Relaxed structures: Nb3TiO8

Films of Nb3TiO8 with (010) faces were cut to different thicknesses. Each has the bulk's composition, and bare surfaces. Indices refer to the conventional cell of the ordered crystal (Cmmm). On the tetragonal axes of the simpler crystal in which Ti and Nb aren't told apart, (010) is of the type {110}. The in-plane lattice was held at the bulk's, and all atoms relaxed.

The (010) surface of Nb3TiO8 (Cmmm), 3.5 Å film, relaxed in PBE:
12
Lattice="5.9468 0 0 0 6.818 0 0 0 15.9799" pbc="T T F"
O 0 3.409 6.715
O 2.973 3.409 6.713
Nb 0 0 7.99
Ti 2.973 0 7.99
O 1.507 1.288 7.99
O 4.44 1.288 7.99
Nb 1.49 3.409 7.99
Nb 4.457 3.409 7.99
O 1.507 5.53 7.99
O 4.44 5.53 7.99
O 0 3.409 9.264
O 2.973 3.409 9.267

The (010) surface of Nb3TiO8 (Cmmm), 6.9 Å film, relaxed in PBE:
24
Lattice="5.9468 0 0 0 6.818 0 0 0 19.4342" pbc="T T F"
O 0 3.409 6.547
O 2.973 3.409 6.513
Nb 1.503 3.409 7.7
Nb 4.444 3.409 7.7
O 1.49 1.328 7.861
O 4.457 1.328 7.861
O 1.49 5.49 7.861
O 4.457 5.49 7.861
Nb 0 0 8.285
Ti 2.973 0 8.311
O 0 3.409 9.243
O 2.973 3.409 9.239
O 0 0 10.192
O 2.973 0 10.195
Nb 0 3.409 11.149
Ti 2.973 3.409 11.123
O 1.49 2.081 11.573
O 4.457 2.081 11.573
O 1.49 4.737 11.573
O 4.457 4.737 11.573
Nb 1.503 0 11.734
Nb 4.444 0 11.734
O 0 0 12.887
O 2.973 0 12.921

The (010) surface of Nb3TiO8 (Cmmm), 10.4 Å film, relaxed in PBE:
36
Lattice="5.9468 0 0 0 6.818 0 0 0 22.8884" pbc="T T F"
O 0 3.409 6.697
O 2.973 3.409 6.681
O 1.482 1.325 7.785
O 4.465 1.325 7.785
O 1.482 5.493 7.785
O 4.465 5.493 7.785
Nb 1.495 3.409 7.876
Nb 4.452 3.409 7.876
Ti 2.973 0 8.036
Nb 0 0 8.197
O 2.973 3.409 9.349
O 0 3.409 9.354
O 2.973 0 9.866
O 0 0 10.045
Nb 1.687 0 11.444
Nb 4.26 0 11.444
O 1.458 2.033 11.444
O 4.489 2.033 11.444
Nb 0 3.409 11.444
Ti 2.973 3.409 11.444
O 1.458 4.785 11.444
O 4.489 4.785 11.444
O 0 0 12.844
O 2.973 0 13.023
O 0 3.409 13.534
O 2.973 3.409 13.54
Nb 0 0 14.691
Ti 2.973 0 14.853
Nb 1.495 3.409 15.013
Nb 4.452 3.409 15.013
O 1.482 1.325 15.104
O 4.465 1.325 15.104
O 1.482 5.493 15.104
O 4.465 5.493 15.104
O 0 3.409 16.191
O 2.973 3.409 16.207
